TaMoSn2Se8 (P-6m2)

This crystal was built from TaMoRe2S8 (P-6m2; itself made from MoS2 by substitution) by replacing S by Se, then replacing Re by Sn.

Structure relaxed by rev-vdW-DF2 in the program VASP.

Computing times, on virtual CPUs of a shared Intel Xeon server
Method | k-points | One run
rev-vdW-DF2 (VASP) | 11×11×1 | 93 s on 12 CPUs
One run is the wall time to compute the 12-atom cell from scratch, at fixed geometry with those k-points, plus any analysis of its bands, orbitals and charges, which differs between methods.

A machine-learned potential finds that this structure, once disturbed, distorts and gains at least 99 meV per atom. The density of states is a broadened average over interpolated bands, and can be 20% or more from the value at the Fermi level itself.

The crystal is hexagonal (P-6m2). Its primitive cell in extended XYZ format, in Å:
12
Lattice="3.5705 0 0 -1.7853 3.0922 0 0 0 25.1625" pbc="T T T"
Se 1.785 1.031 4.502
Se 0 2.061 1.593
Se 1.785 1.031 8.074
Se 0 2.061 23.57
Se 1.785 1.031 17.088
Se 0 2.061 14.219
Se 1.785 1.031 20.66
Se 0 2.061 10.943
Mo 1.785 1.031 0
Ta 1.785 1.031 12.581
Sn 0 2.061 6.293
Sn 0 2.061 18.87

Method | Formation energy (eV/atom) | Volume per atom (Å³) | Density of states within 0.4 eV of E_F (states/eV per atom)
rev-vdW-DF2 | −0.342 | 23.15 | 0.43

It has no band gap in rev-vdW-DF2, and the states at the Fermi level are mainly Se p and Ta d.